Relaxed structures: SiS2

Hydrostatic pressure was applied to SiS2. The atoms and the lattice relaxed at each pressure.

SiS2 (P21/c), at 2 GPa, relaxed in HSE06+D3 (VASP):
{"group": "P2_1/c", "cell": {"a": 6.042, "b": 7.61, "c": 5.772, "beta": 104.54}, "sites": [["S", "4e", 0.2314, 0.6102, 0.5108], ["S", "4e", 0.2613, 0.1365, 0.4995], ["Si", "4e", 0.1276, 0.1353, 0.1229]]}

SiS2 (P21/c), at 2 GPa, relaxed in rVV10 (our DFT code):
{"group": "P2_1/c", "cell": {"a": 6.006, "b": 7.566, "c": 5.837, "beta": 105.06}, "sites": [["S", "4e", 0.2359, 0.6136, 0.5105], ["S", "4e", 0.2679, 0.131, 0.5082], ["Si", "4e", 0.1321, 0.1351, 0.1294]]}

SiS2 (P21/c), at 2 GPa, relaxed in r2SCAN+D3(BJ) (our DFT code):
{"group": "P2_1/c", "cell": {"a": 5.999, "b": 7.503, "c": 5.783, "beta": 105.08}, "sites": [["S", "4e", 0.2341, 0.6129, 0.511], ["S", "4e", 0.2644, 0.1324, 0.5053], ["Si", "4e", 0.1298, 0.1351, 0.1272]]}

SiS2 (P21/c), at 2 GPa, relaxed in LDA (SIESTA):
{"group": "P2_1/c", "cell": {"a": 5.861, "b": 7.264, "c": 5.711, "beta": 105.59}, "sites": [["S", "4e", 0.2408, 0.6186, 0.5129], ["S", "4e", 0.2733, 0.1207, 0.5257], ["Si", "4e", 0.134, 0.1358, 0.1413]]}

SiS2 (P21/c), at 4 GPa, relaxed in HSE06+D3 (VASP):
{"group": "P2_1/c", "cell": {"a": 5.908, "b": 7.382, "c": 5.722, "beta": 105.34}, "sites": [["S", "4e", 0.2357, 0.6148, 0.5108], ["S", "4e", 0.2688, 0.1293, 0.5115], ["Si", "4e", 0.1322, 0.1352, 0.1312]]}

SiS2 (P21/c), at 4 GPa, relaxed in rVV10 (our DFT code):
{"group": "P2_1/c", "cell": {"a": 5.926, "b": 7.349, "c": 5.798, "beta": 105.88}, "sites": [["S", "4e", 0.2383, 0.6178, 0.5103], ["S", "4e", 0.273, 0.1244, 0.5183], ["Si", "4e", 0.1356, 0.135, 0.1366]]}

SiS2 (P21/c), at 4 GPa, relaxed in r2SCAN+D3(BJ) (our DFT code):
{"group": "P2_1/c", "cell": {"a": 5.905, "b": 7.29, "c": 5.744, "beta": 105.9}, "sites": [["S", "4e", 0.2371, 0.6172, 0.5108], ["S", "4e", 0.2702, 0.1258, 0.5155], ["Si", "4e", 0.1336, 0.1351, 0.1344]]}

SiS2 (P21/c), at 4 GPa, relaxed in LDA (SIESTA):
{"group": "P2_1/c", "cell": {"a": 5.802, "b": 7.067, "c": 5.682, "beta": 106.4}, "sites": [["S", "4e", 0.2427, 0.6226, 0.5135], ["S", "4e", 0.2775, 0.1142, 0.535], ["Si", "4e", 0.1369, 0.1358, 0.1481]]}

SiS2 (P21/c), at 8 GPa, relaxed in HSE06+D3 (VASP):
{"group": "P2_1/c", "cell": {"a": 5.758, "b": 7.058, "c": 5.651, "beta": 106.4}, "sites": [["S", "4e", 0.2409, 0.621, 0.5117], ["S", "4e", 0.2761, 0.1184, 0.5279], ["Si", "4e", 0.137, 0.1352, 0.1431]]}

SiS2 (P21/c), at 8 GPa, relaxed in rVV10 (our DFT code):
{"group": "P2_1/c", "cell": {"a": 5.807, "b": 7.063, "c": 5.732, "beta": 106.75}, "sites": [["S", "4e", 0.2422, 0.623, 0.5107], ["S", "4e", 0.278, 0.1151, 0.5316], ["Si", "4e", 0.1391, 0.1349, 0.1463]]}

SiS2 (P21/c), at 8 GPa, relaxed in r2SCAN+D3(BJ) (our DFT code):
{"group": "P2_1/c", "cell": {"a": 5.772, "b": 7.016, "c": 5.677, "beta": 106.7}, "sites": [["S", "4e", 0.2417, 0.6223, 0.511], ["S", "4e", 0.276, 0.1167, 0.5286], ["Si", "4e", 0.1375, 0.1349, 0.1439]]}

SiS2 (P21/c), at 8 GPa, relaxed in LDA (VASP):
{"group": "P2_1/c", "cell": {"a": 5.672, "b": 6.878, "c": 5.617, "beta": 106.83}, "sites": [["S", "4e", 0.2461, 0.6262, 0.5149], ["S", "4e", 0.2809, 0.1092, 0.543], ["Si", "4e", 0.1396, 0.1349, 0.1539]]}
